Relaxed structures: BiAlO3

In BiAlO3 at 4.5 GPa, every Bi atom was replaced by Sc, Y or La. Each began in the structure of BiAlO3, and the atoms and the lattice relaxed at 4.5 GPa within its symmetry.

LaAlO3 (R-3), at 4.5 GPa, relaxed in PBEsol (VASP):
{"group": "R-3", "cell": {"a": 5.257, "c": 14.974}, "sites": [["Al", "6c", 0, 0, 0.3408], ["La", "6c", 0, 0, 0.1235], ["O", "18f", 0.0095, 0.413, 0.9266]]}
